Crystal record: Ti2NiSi2 (P4/mbm)

The starting structure is a calculated one from the Alexandria database (agm003018962).

How was it computed?
r2SCAN: meta-GGA DFT (our DFT code), gave the structure
HSE06: hybrid DFT (our DFT code), relaxed for itself
PBEsol: plane-wave DFT (our DFT code), relaxed for itself

Computing times, on virtual CPUs of a shared AMD EPYC server
Method | k-points | One run
r2SCAN (our DFT code) | 5×5×8 | 34 s on 1 CPU
PBEsol (our DFT code) | 5×5×8 | 20 s on 1 CPU
r2SCAN-L (VASP) | 5×5×8 | not given
r2SCAN+rVV10 (our DFT code) | 5×5×8 | 23 s on 1 CPU
HSE06 (our DFT code) | 5×5×8 | 48 s on 4 CPUs
One run is the wall time to compute the 10-atom cell from scratch, at fixed geometry with those k-points, plus any analysis of its bands, orbitals and charges, which differs between methods.

The properties listed below are for a state with no moment on Ni. The resistivity is only the part that phonons cause in a perfect, ordered crystal, by the Boltzmann equation with harmonic phonons and no thermal expansion. In tests, half of 74 compounds measured 1.1 to 2 times r2SCAN's value, or 1.2 to 2.1 times PBEsol's, in part from their defects. A quarter measured more, carbides often several times as much, and a few about a third less than was computed. The mean over directions is the inverse of the mean conductivity, and is near a polycrystal's value. HSE06 tends to make a metal's bands too wide and its moments too large, so a GGA is often nearer to measurement.

Where are the atoms?
The crystal is tetragonal (P4/mbm). Its primitive cell in extended XYZ format, in Å:
10
Lattice="5.9637 0 0 0 5.9637 0 0 0 3.8614" pbc="T T T"
Si 2.157 5.139 1.931
Si 3.807 0.825 1.931
Si 0.825 2.157 1.931
Si 5.139 3.807 1.931
Ti 0.999 3.981 0
Ti 4.964 1.982 0
Ti 1.982 0.999 0
Ti 3.981 4.964 0
Ni 0 0 1.931
Ni 2.982 2.982 1.931

What does the calculation predict?
Formation energy (eV/atom): r2SCAN gives −0.770, HSE06 gives −0.795, PBEsol gives −0.822
Volume per atom (Å³): r2SCAN gives 13.73, HSE06 gives 13.62, PBEsol gives 13.56
Resistivity from phonons at 300 K (mean over directions), in μΩ cm: r2SCAN gives 48.9, PBEsol gives 52.6
Bulk modulus (GPa): HSE06 gives 177, PBEsol gives 172

It has no band gap in r2SCAN, and the states at the Fermi level are mainly Ti d. It has none in HSE06 either.

What is known of its stability?
At 0 K, r2SCAN finds no imaginary vibration in a supercell of 160 atoms.